Relaxed structures: ZrO2

The outermost plane of O on both faces of a (101) film of ZrO2 was replaced by S or Se. The film has 30 atoms in its cell. They relaxed, at the in-plane lattice that an earlier step gave it.

A (101) film of ZrO2, about 15 Å thick, relaxed in PBEsol:
30
Lattice="6.2969 0 0 0 3.5845 0 0 0 26.5478" pbc="T T F"
O 3.097 1.792 6.58
O 0.271 0 6.764
Zr 1.211 1.792 7.388
Zr 4.261 0 7.51
O 5.166 1.792 8.07
O 2.383 0 8.314
O 1.004 1.792 9.474
O 4.506 0 9.704
Zr 5.41 1.792 10.304
Zr 2.214 0 10.371
O 3.107 1.792 10.949
O 0.315 0 11.199
O 5.218 1.792 12.403
O 2.449 0 12.676
Zr 0.149 0 13.291
Zr 3.336 1.792 13.256
O 1.036 1.792 13.872
O 4.564 0 14.145
O 3.17 1.792 15.349
O 0.378 0 15.599
Zr 4.372 0 16.244
Zr 1.271 1.792 16.177
O 5.276 1.792 16.844
O 2.481 0 17.073
O 1.102 1.792 18.234
O 4.616 0 18.478
Zr 5.521 1.792 19.038
Zr 2.274 0 19.16
O 3.214 1.792 19.784
O 0.388 0 19.968

A (101) film of ZrO2, about 15 Å thick, relaxed in r2SCAN+D3(BJ):
30
Lattice="6.2969 0 0 0 3.5845 0 0 0 26.5478" pbc="T T F"
O 3.073 1.792 6.518
O 0.248 0 6.714
Zr 1.195 1.792 7.344
Zr 4.251 0 7.456
O 5.139 1.792 8.031
O 2.376 0 8.278
O 0.983 1.792 9.438
O 4.502 0 9.684
Zr 2.209 0 10.341
Zr 5.395 1.792 10.29
O 3.09 1.792 10.926
O 0.319 0 11.192
O 5.206 1.792 12.39
O 2.456 0 12.675
Zr 0.154 0 13.284
Zr 3.331 1.792 13.264
O 1.03 1.792 13.873
O 4.576 0 14.158
O 3.166 1.792 15.356
O 0.395 0 15.621
Zr 1.276 1.792 16.207
Zr 4.387 0 16.257
O 5.28 1.792 16.864
O 2.503 0 17.11
O 1.11 1.792 18.27
O 4.643 0 18.517
Zr 5.531 1.792 19.092
Zr 2.29 0 19.204
O 3.237 1.792 19.834
O 0.412 0 20.03

A (101) film of ZrO2, about 15 Å thick, with S for the outermost O, relaxed in PBEsol:
30
Lattice="6.2969 0 0 0 3.5845 0 0 0 26.3892" pbc="T T F"
S 0.162 0 5.894
S 3.256 1.792 5.865
Zr 4.335 0 7.387
Zr 1.191 1.792 7.351
O 5.309 1.792 8.025
O 2.32 0 8.147
O 1.059 1.792 9.459
O 4.472 0 9.629
Zr 2.235 0 10.284
Zr 5.416 1.792 10.252
O 3.143 1.792 10.887
O 0.305 0 11.113
O 5.239 1.792 12.348
O 2.433 0 12.578
Zr 0.152 0 13.213
Zr 3.333 1.792 13.176
O 1.052 1.792 13.811
O 4.543 0 14.041
O 3.18 1.792 15.276
O 0.342 0 15.502
Zr 4.366 0 16.137
Zr 1.251 1.792 16.105
O 5.31 1.792 16.76
O 2.426 0 16.93
O 1.165 1.792 18.243
O 4.473 0 18.364
Zr 2.294 0 19.038
Zr 5.447 1.792 19.002
S 0.23 0 20.524
S 3.323 1.792 20.495

A (101) film of ZrO2, about 15 Å thick, with S for the outermost O, relaxed in r2SCAN+D3(BJ):
30
Lattice="6.2969 0 0 0 3.5845 0 0 0 26.3892" pbc="T T F"
S 0.152 0 5.842
S 3.241 1.792 5.809
Zr 4.324 0 7.337
Zr 1.177 1.792 7.307
O 5.289 1.792 7.989
O 2.314 0 8.115
O 1.04 1.792 9.422
O 4.469 0 9.609
Zr 5.405 1.792 10.235
Zr 2.229 0 10.258
O 3.125 1.792 10.867
O 0.31 0 11.106
O 5.226 1.792 12.333
O 2.441 0 12.579
Zr 0.156 0 13.207
Zr 3.33 1.792 13.182
O 1.044 1.792 13.81
O 4.556 0 14.057
O 3.175 1.792 15.283
O 0.36 0 15.522
Zr 1.256 1.792 16.131
Zr 4.377 0 16.154
O 5.313 1.792 16.78
O 2.445 0 16.967
O 1.171 1.792 18.274
O 4.494 0 18.4
Zr 2.308 0 19.082
Zr 5.458 1.792 19.052
S 3.334 1.792 20.547
S 0.244 0 20.58

A (101) film of ZrO2, about 15 Å thick, with Se for the outermost O, relaxed in PBEsol:
30
Lattice="6.2969 0 0 0 3.5845 0 0 0 26.3892" pbc="T T F"
Se 0.154 0 5.698
Se 3.267 1.792 5.679
Zr 4.339 0 7.385
Zr 1.186 1.792 7.354
O 5.322 1.792 8.016
O 2.313 0 8.13
O 1.063 1.792 9.47
O 4.47 0 9.632
Zr 2.235 0 10.285
Zr 5.417 1.792 10.257
O 3.147 1.792 10.889
O 0.304 0 11.115
O 5.242 1.792 12.351
O 2.431 0 12.575
Zr 0.152 0 13.215
Zr 3.333 1.792 13.175
O 1.054 1.792 13.815
O 4.54 0 14.038
O 3.181 1.792 15.274
O 0.338 0 15.5
Zr 4.365 0 16.133
Zr 1.25 1.792 16.104
O 5.312 1.792 16.757
O 2.422 0 16.919
O 1.172 1.792 18.259
O 4.46 0 18.373
Zr 2.299 0 19.035
Zr 5.443 1.792 19.004
Se 0.218 0 20.71
Se 3.331 1.792 20.691

A (101) film of ZrO2, about 15 Å thick, with Se for the outermost O, relaxed in r2SCAN+D3(BJ):
30
Lattice="6.2969 0 0 0 3.5845 0 0 0 26.3892" pbc="T T F"
Se 0.144 0 5.65
Se 3.252 1.792 5.627
Zr 4.328 0 7.334
Zr 1.172 1.792 7.309
O 5.303 1.792 7.979
O 2.307 0 8.098
O 1.044 1.792 9.433
O 4.468 0 9.611
Zr 5.406 1.792 10.239
Zr 2.229 0 10.258
O 3.129 1.792 10.869
O 0.309 0 11.109
O 5.229 1.792 12.335
O 2.439 0 12.576
Zr 0.156 0 13.208
Zr 3.329 1.792 13.181
O 1.046 1.792 13.813
O 4.554 0 14.054
O 3.176 1.792 15.281
O 0.357 0 15.52
Zr 1.256 1.792 16.131
Zr 4.376 0 16.15
O 5.314 1.792 16.778
O 2.441 0 16.956
O 1.178 1.792 18.291
O 4.48 0 18.41
Zr 2.313 0 19.08
Zr 5.455 1.792 19.055
Se 3.341 1.792 20.739
Se 0.233 0 20.762
